Trigonal Mg2Hg4Se5Te from first principles

This crystal was derived from Mg2Cd4Se5Te (P3m1; itself made from CdSe by substitution) by replacing Cd by Hg.

The geometry is from r2SCAN (our DFT code, 500 eV cutoff) under symmetry constraints. Values from the hybrid HISS (our DFT code), PBEsol (our DFT code) and the machine-learned potential PET-OMat-S follow a separate relaxation.

Computing times, on virtual CPUs of a shared AMD EPYC server
Method | k-points | One run
r2SCAN (our DFT code) | 7×7×1 | 88 s on 1 CPU
PBEsol (our DFT code) | 7×7×1 | 48 s on 1 CPU
r2SCAN+SOC (our DFT code) | 7×7×1 | 93 s on 2 CPUs
MGGAC (VASP) | 7×7×1 | not given
HISS (our DFT code) | 4×4×1 | 67 s on 2 CPUs
HSE06 (our DFT code) | 4×4×1 | 59 s on 2 CPUs
PET-OMat-S | n/a | under 1 s on 1 CPU
One run is the wall time to compute the 12-atom cell from scratch, at fixed geometry with those k-points, plus any analysis of its bands, orbitals and charges, which differs between methods. Semilocal runs correct the energies, forces and stresses of HISS (our DFT code) and HSE06 (our DFT code) for a coarse k-mesh, and a single run's time leaves them out.

Spin-orbit coupling is left out of the properties listed below, though the crystal holds Hg and Te. HISS is a doubly range-separated hybrid on PBE, with exact exchange only at middle range.

The crystal is trigonal (P3m1). Its primitive cell in extended XYZ format, in Å:
12
Lattice="4.3725 0 0 -2.1863 3.7867 0 0 0 21.3867" pbc="T T T"
Mg 0 0 3.303
Mg 2.186 1.262 14.26
Se 2.186 1.262 2.635
Se 0 0 13.564
Se 2.186 1.262 9.973
Se 0 0 20.429
Se 2.186 1.262 16.856
Hg 2.186 1.262 7.316
Hg 0 0 10.873
Hg 0 0 17.736
Hg 2.186 1.262 21.313
Te 0 0 6.139

Band gap (eV): r2SCAN gives 0.00, HISS gives 0.39, PBEsol gives 0.00
Formation energy (eV/atom): r2SCAN gives −0.611, PBEsol gives −0.498, PET-OMat-S gives −0.506
Volume per atom (Å³): r2SCAN gives 29.51, HISS gives 28.96, PBEsol gives 28.94, PET-OMat-S gives 30.52
Bulk modulus (GPa): PBEsol gives 47, PET-OMat-S gives 40
Harmonic-mean electron mass (m_e): HISS gives 0.078
Harmonic-mean hole mass (m_e): HISS gives 0.23
Shear modulus (GPa): PBEsol gives 13, PET-OMat-S gives 14

It has no band gap in r2SCAN.

At 0 K, r2SCAN finds no imaginary vibration at the zone centre.